Relaxed structures: Rh3Zn2Sb

In Rh3Zn2Sb, every Sb atom was replaced by As or Bi. Each began in the structure of Rh3Zn2Sb, and the atoms and the lattice relaxed within its symmetry.

Rh3Zn2Sb (P-3m1), relaxed in r2SCAN-L (VASP):
{"group": "P-3m1", "cell": {"a": 4.377, "c": 5.361}, "sites": [["Rh", "1a", 0, 0, 0], ["Rh", "2d", "1/3", "2/3", 0.3413], ["Sb", "1b", 0, 0, 0.5], ["Zn", "2d", "1/3", "2/3", 0.8587]]}

Rh3Zn2As (P-3m1), relaxed in PBEsol (GPAW):
{"group": "P-3m1", "cell": {"a": 4.247, "c": 5.199}, "sites": [["As", "1b", 0, 0, 0.5], ["Rh", "1a", 0, 0, 0], ["Rh", "2d", "1/3", "2/3", 0.3487], ["Zn", "2d", "1/3", "2/3", 0.8558]]}

Rh3Zn2As (P-3m1), relaxed in r2SCAN-L (VASP):
{"group": "P-3m1", "cell": {"a": 4.288, "c": 5.25}, "sites": [["As", "1b", 0, 0, 0.5], ["Rh", "1a", 0, 0, 0], ["Rh", "2d", "1/3", "2/3", 0.3497], ["Zn", "2d", "1/3", "2/3", 0.8578]]}

Rh3Zn2Bi (P-3m1), relaxed in PBEsol (GPAW):
{"group": "P-3m1", "cell": {"a": 4.38, "c": 5.467}, "sites": [["Bi", "1b", 0, 0, 0.5], ["Rh", "1a", 0, 0, 0], ["Rh", "2d", "1/3", "2/3", 0.3246], ["Zn", "2d", "1/3", "2/3", 0.8576]]}

Rh3Zn2Bi (P-3m1), relaxed in r2SCAN-L (VASP):
{"group": "P-3m1", "cell": {"a": 4.422, "c": 5.549}, "sites": [["Bi", "1b", 0, 0, 0.5], ["Rh", "1a", 0, 0, 0], ["Rh", "2d", "1/3", "2/3", 0.3245], ["Zn", "2d", "1/3", "2/3", 0.861]]}

Rh3Zn2As (P-3m1), held on the lattice of Rh3Zn2Sb, relaxed in r2SCAN (VASP):
{"group": "P-3m1", "cell": {"a": 4.347, "c": 5.33}, "sites": [["As", "1b", 0, 0, 0.5], ["Rh", "1a", 0, 0, 0], ["Rh", "2d", "1/3", "2/3", 0.3512], ["Zn", "2d", "1/3", "2/3", 0.8597]]}

Rh3Zn2As (P-3m1), held on the lattice of Rh3Zn2Sb, relaxed in PBEsol (GPAW):
{"group": "P-3m1", "cell": {"a": 4.335, "c": 5.316}, "sites": [["As", "1b", 0, 0, 0.5], ["Rh", "1a", 0, 0, 0], ["Rh", "2d", "1/3", "2/3", 0.3501], ["Zn", "2d", "1/3", "2/3", 0.8584]]}

Rh3Zn2As (P-3m1), held on the lattice of Rh3Zn2Sb, relaxed in r2SCAN-L (VASP):
{"group": "P-3m1", "cell": {"a": 4.376, "c": 5.361}, "sites": [["As", "1b", 0, 0, 0.5], ["Rh", "1a", 0, 0, 0], ["Rh", "2d", "1/3", "2/3", 0.3513], ["Zn", "2d", "1/3", "2/3", 0.8608]]}
